Relaxed structures: Si2GeSn

The amount of Sb in strained Si2GeSn was varied, by putting it in place of one Ge atom in cells of 28 and 16 atoms. In each cell the atoms and the lattice normal to the strained plane relaxed.

Si2GeSn (R3m), under -2.4% of biaxial strain in the (0001) plane, relaxed in PBEsol (VASP):
{"group": "R3m", "cell": {"a": 3.966, "c": 20.364}, "sites": [["Ge", "3a", 0, 0, 0.1163], ["Si", "3a", 0, 0, 0.6307], ["Si", "3a", 0, 0, 0.9994], ["Sn", "3a", 0, 0, 0.5036]]}

Sb substituting for Ge in Si2GeSn (R3m), under -2.4% of biaxial strain in the (0001) plane, 14.3% Sb, relaxed in PBEsol (VASP):
{"group": "R3", "cell": {"a": 10.492, "c": 20.59}, "sites": [["Ge", "9b", 0.0464, 0.8109, 0.211], ["Ge", "9b", 0.1411, 0.4311, 0.5438], ["Sb", "3a", 0, 0, 0.5451], ["Si", "3a", 0, 0, 0.0589], ["Si", "3a", 0, 0, 0.4198], ["Si", "9b", 0.0474, 0.81, 0.0951], ["Si", "9b", 0.0485, 0.8097, 0.7276], ["Si", "9b", 0.1412, 0.4257, 0.0579], ["Si", "9b", 0.1429, 0.4277, 0.428], ["Sn", "3a", 0, 0, 0.9323], ["Sn", "9b", 0.0526, 0.7959, 0.6024], ["Sn", "9b", 0.142, 0.4294, 0.9323]]}

Sb substituting for Ge in Si2GeSn (R3m), under -2.4% of biaxial strain in the (0001) plane, 25% Sb, relaxed in PBEsol (VASP):
16
Lattice="7.9314 0 0.0776 3.9657 6.8688 0.0776 -3.8966 2.3296 6.8467" pbc="T T T"
Si 0.072 0.052 0.022
Si 6.036 3.495 0.362
Si 8.083 4.677 0.732
Si 2.059 1.199 0.753
Si 6.029 1.165 0.896
Si 4.015 4.654 0.896
Sn 7.223 4.181 3.113
Sn 2.316 1.347 3.347
Sn 3.815 4.808 3.506
Sn 2.099 7.785 3.506
Ge 0.157 2.172 4.464
Ge 4.291 2.487 4.545
Ge 5.913 5.934 4.542
Sb 1.365 5.379 4.737
Si 0.165 2.432 6.857
Si -1.786 5.811 6.857
